Relaxed structures: In2BSb3

Films of In2BSb3 with (100) faces were cut to different thicknesses. Each has the bulk's composition, and bare surfaces. Indices refer to the conventional cell of the ordered crystal (I-4m2). The in-plane lattice was held at the bulk's, and all atoms relaxed.

In2BSb3 (I-4m2), relaxed in r2SCAN:
{"group": "I-4m2", "cell": {"a": 4.268, "c": 19.078}, "sites": [["B", "2a", 0, 0, 0], ["In", "4e", 0, 0, 0.3427], ["Sb", "2c", 0, 0.5, 0.25], ["Sb", "4f", 0, 0.5, 0.5632]]}

The (100) surface of In2BSb3 (I-4m2), 4.2 Å film, relaxed in r2SCAN:
12
Lattice="4.2682 0 0 0 19.0767 0 0 0 15.1171" pbc="T T F"
Sb 0 4.767 5.235
In 2.134 3.422 6.377
Sb 0 17.243 6.437
Sb 0 10.695 7.151
B 0 0.189 7.343
In 0 6.606 7.31
B 2.134 9.727 7.774
In 2.134 16.144 7.807
Sb 2.134 1.157 7.966
Sb 2.134 7.705 8.68
In 0 12.96 8.74
Sb 2.134 14.305 9.882

The (100) surface of In2BSb3 (I-4m2), 4.2 Å film, relaxed in PBEsol:
12
Lattice="4.2344 0 0 0 18.9718 0 0 0 15.1171" pbc="T T F"
Sb 0 4.904 5.402
Sb 0 17.106 6.078
In 2.117 3.463 6.443
B 0 0.125 7.053
Sb 0 10.506 7.402
In 2.117 16.068 7.523
In 0 6.582 7.594
Sb 2.117 1.02 7.716
B 2.117 9.611 8.064
In 0 12.949 8.674
Sb 2.117 7.62 9.039
Sb 2.117 14.39 9.715

The (100) surface of In2BSb3 (I-4m2), 6.4 Å film, relaxed in r2SCAN:
18
Lattice="4.2682 0 0 0 19.0767 0 0 0 17.2343" pbc="T T F"
Sb 0 4.932 6.016
Sb 0 10.541 6.233
Sb 0 18.047 6.468
In 2.134 3.336 6.792
In 2.134 16.289 6.917
B 2.134 9.649 7.016
Sb 2.134 1.154 8.617
In 0 6.121 8.617
Sb 2.134 8.073 8.617
In 0 12.11 8.617
Sb 2.134 14.026 8.617
B 0 18.924 8.617
B 2.134 9.649 10.218
In 2.134 16.289 10.317
In 2.134 3.336 10.443
Sb 0 18.047 10.767
Sb 0 10.541 11.002
Sb 0 4.932 11.218

The (100) surface of In2BSb3 (I-4m2), 6.4 Å film, relaxed in PBEsol:
18
Lattice="4.2344 0 0 0 18.9718 0 0 0 17.2343" pbc="T T F"
Sb 0 4.918 6.017
Sb 0 10.465 6.242
Sb 0 17.985 6.472
In 2.117 3.311 6.822
B 2.117 9.602 7.035
In 2.117 16.215 6.952
Sb 2.117 1.12 8.617
In 0 6.063 8.617
Sb 2.117 8.025 8.617
In 0 12.007 8.617
Sb 2.117 13.941 8.617
B 0 18.825 8.617
B 2.117 9.602 10.199
In 2.117 16.215 10.282
In 2.117 3.311 10.412
Sb 0 17.985 10.763
Sb 0 10.465 10.992
Sb 0 4.918 11.218

The (100) surface of In2BSb3 (I-4m2), 8.5 Å film, relaxed in r2SCAN:
24
Lattice="4.2682 0 0 0 19.0767 0 0 0 19.3514" pbc="T T F"
Sb 0 5.131 6.225
Sb 0 10.198 6.268
Sb 0 18.15 6.351
In 2.134 16.454 6.864
In 2.134 3.558 7.028
B 2.134 9.486 7.225
In 0 12.229 8.268
Sb 2.134 14.051 8.262
B 0 19.072 8.467
Sb 2.134 1.244 8.613
In 0 6.283 8.819
Sb 2.134 8.143 9.038
Sb 0 17.681 10.313
In 2.134 15.821 10.532
Sb 0 10.782 10.738
B 2.134 9.534 10.884
In 2.134 2.691 11.084
Sb 0 4.513 11.09
B 0 19.024 12.126
In 0 13.096 12.323
In 0 6.916 12.487
Sb 2.134 8.611 13.001
Sb 2.134 0.659 13.083
Sb 2.134 14.669 13.127

The (100) surface of In2BSb3 (I-4m2), 8.5 Å film, relaxed in PBEsol:
24
Lattice="4.2344 0 0 0 18.9718 0 0 0 19.3514" pbc="T T F"
Sb 0 5.225 6.332
Sb 0 10.029 6.266
Sb 0 18.071 6.328
In 2.117 16.371 6.897
In 2.117 3.632 7.134
B 2.117 9.4 7.255
In 0 12.063 8.238
Sb 2.117 13.914 8.176
B 0 0.022 8.419
Sb 2.117 1.245 8.597
In 0 6.238 8.965
Sb 2.117 8.135 9.106
Sb 0 17.621 10.245
In 2.117 15.724 10.386
Sb 0 10.731 10.755
B 2.117 9.508 10.932
In 2.117 2.577 11.114
Sb 0 4.428 11.175
B 0 18.886 12.097
In 0 13.118 12.217
In 0 6.885 12.454
Sb 2.117 8.585 13.023
Sb 2.117 14.711 13.019
Sb 2.117 0.543 13.085
